Relaxed structures: Ga2AlPAs2

One point defect at a time was put into Ga2AlPAs2: P-on-Al antisite (next to 1 As and 3 P); As-on-P antisite (next to 3 Al and 1 Ga); As-on-Ga antisite (site 3 of 4). The perfect cell has 24 atoms. Its lattice was held, and the atoms relaxed.

A neutral P-on-Al antisite (next to 1 As and 3 P) in Ga2AlPAs2 (Pm), 24-atom cell, relaxed in PBEsol (VASP):
24
Lattice="-6.8511 3.9575 -0.0014 6.8511 3.9575 0.0014 -0.002 -3.9575 -9.6829" pbc="T T T"
Ga 3.38 -1.979 -9.656
Ga 3.395 1.979 -9.68
As 0.03 0.013 -7.319
As 0.03 3.944 -7.319
As -3.454 1.979 -7.206
As 3.375 1.979 -7.211
Ga -1.139 -1.979 -6.521
Ga -1.133 1.979 -6.478
Ga 2.259 -0.009 -6.331
Ga 2.259 3.966 -6.331
As 5.624 1.979 -4.064
As -1.127 1.979 -4.031
P 2.26 0.002 -3.943
P 2.26 3.956 -3.943
P -5.644 1.979 -3.239
Al 1.183 1.979 -3.192
Al -2.346 3.939 -3.241
Al 4.505 3.976 -3.24
P 1.199 5.936 -0.942
P 1.171 1.979 -0.825
As 4.572 3.949 -0.797
As -2.279 3.966 -0.798
Ga -6.778 3.953 -0.103
Ga 0.073 3.962 -0.102

A neutral As-on-P antisite (next to 3 Al and 1 Ga) in Ga2AlPAs2 (Pm), 24-atom cell, relaxed in PBEsol (VASP):
24
Lattice="-6.8511 3.9575 -0.0014 6.8511 3.9575 0.0014 -0.002 -3.9575 -9.6829" pbc="T T T"
As 0.02 0 -7.298
As 0.01 3.957 -7.292
As -3.444 1.99 -7.248
As 3.407 1.968 -7.247
Ga -1.137 -1.975 -6.482
Ga -1.137 1.975 -6.482
Ga 2.271 0 -6.369
Ga 2.279 3.957 -6.433
P 2.27 0 -4
As -1.127 1.984 -4.04
As 5.724 1.974 -4.038
As 2.266 3.957 -3.999
Al -2.333 3.957 -3.251
Al -2.283 0 -3.246
Al 1.165 1.937 -3.184
Al -5.686 2.02 -3.185
P 1.145 1.97 -0.814
As -2.293 3.957 -0.804
As 4.57 3.957 -0.806
P 1.145 5.945 -0.814
Ga 0.054 3.957 -0.063
Ga 3.373 1.985 -0.005
Ga -6.803 3.957 -0.04
Ga 3.373 5.93 -0.005

A neutral As-on-Ga antisite (site 3 of 4) in Ga2AlPAs2 (Pm), 24-atom cell, relaxed in PBEsol (VASP):
24
Lattice="-6.8511 3.9575 -0.0014 6.8511 3.9575 0.0014 -0.002 -3.9575 -9.6829" pbc="T T T"
Ga 3.344 1.979 -9.651
As 0.031 -0.008 -7.298
As 0.031 3.966 -7.298
As 3.406 1.979 -7.215
As -3.441 1.979 -7.145
Ga -1.131 -1.979 -6.476
Ga -1.108 1.979 -6.5
Ga 2.269 0.014 -6.345
Ga 2.269 3.943 -6.345
As -1.124 1.979 -4.076
P 2.264 0.005 -3.98
As 5.726 1.979 -4.03
P 2.264 3.952 -3.98
Al -2.327 0.01 -3.282
Al -2.327 3.947 -3.282
Al -5.66 1.979 -3.208
Al 1.172 1.979 -3.218
P 1.029 1.979 -0.872
As -2.242 3.87 -0.837
As 4.609 4.045 -0.836
P 1.152 5.936 -0.831
Ga -6.78 3.945 -0.05
As 3.333 1.979 -0.026
Ga 0.071 3.97 -0.049
